Relaxed structures: BiCuSeO

In BiCuSeO, one Se atom in 8 was replaced by Cl, As or Br. All runs used one cell of 32 atoms, in which the atoms and the lattice relaxed.

Cl substituting for Se in BiCuSeO (P4/nmm), 1 in 8, relaxed in PBE (VASP):
{"group": "I4mm", "cell": {"a": 8.029, "c": 18.314}, "sites": [["Bi", "2a", 0, 0, 0.0687], ["Bi", "2a", 0, 0, 0.5702], ["Bi", "4b", 0, 0.5, 0.0666], ["Bi", "8c", 0.2495, 0.2495, 0.4327], ["Cl", "2a", 0, 0, 0.3499], ["Cu", "8d", 0, 0.2294, 0.7499], ["Cu", "8d", 0, 0.333, 0.234], ["O", "8d", 0, 0.2483, 0.0012], ["O", "8d", 0, 0.2488, 0.5017], ["Se", "2a", 0, 0, 0.8415], ["Se", "4b", 0, 0.5, 0.3448], ["Se", "8c", 0.2482, 0.2482, 0.1672]]}

As substituting for Se in BiCuSeO (P4/nmm), 1 in 8, relaxed in PBE (VASP):
{"group": "I4mm", "cell": {"a": 7.904, "c": 18.308}, "sites": [["As", "2a", 0, 0, 0.3376], ["Bi", "2a", 0, 0, 0.0664], ["Bi", "2a", 0, 0, 0.5704], ["Bi", "4b", 0, 0.5, 0.0687], ["Bi", "8c", 0.2471, 0.2471, 0.4296], ["Cu", "8d", 0, 0.2406, 0.2523], ["Cu", "8d", 0, 0.2477, 0.7499], ["O", "8d", 0, 0.2506, 0.5001], ["O", "8d", 0, 0.2512, 0.9997], ["Se", "2a", 0, 0, 0.837], ["Se", "4b", 0, 0.5, 0.3332], ["Se", "8c", 0.2492, 0.2492, 0.6645]]}

Br substituting for Se in BiCuSeO (P4/nmm), 1 in 8, relaxed in PBE (VASP):
{"group": "I4mm", "cell": {"a": 8.036, "c": 18.299}, "sites": [["Bi", "2a", 0, 0, 0.0703], ["Bi", "2a", 0, 0, 0.5703], ["Bi", "4b", 0, 0.5, 0.0671], ["Bi", "8c", 0.2491, 0.2491, 0.9333], ["Br", "2a", 0, 0, 0.3379], ["Cu", "8d", 0, 0.2301, 0.7504], ["Cu", "8d", 0, 0.3315, 0.2346], ["O", "8d", 0, 0.2477, 0.0021], ["O", "8d", 0, 0.249, 0.5015], ["Se", "2a", 0, 0, 0.8417], ["Se", "4b", 0, 0.5, 0.3451], ["Se", "8c", 0.2493, 0.2493, 0.167]]}
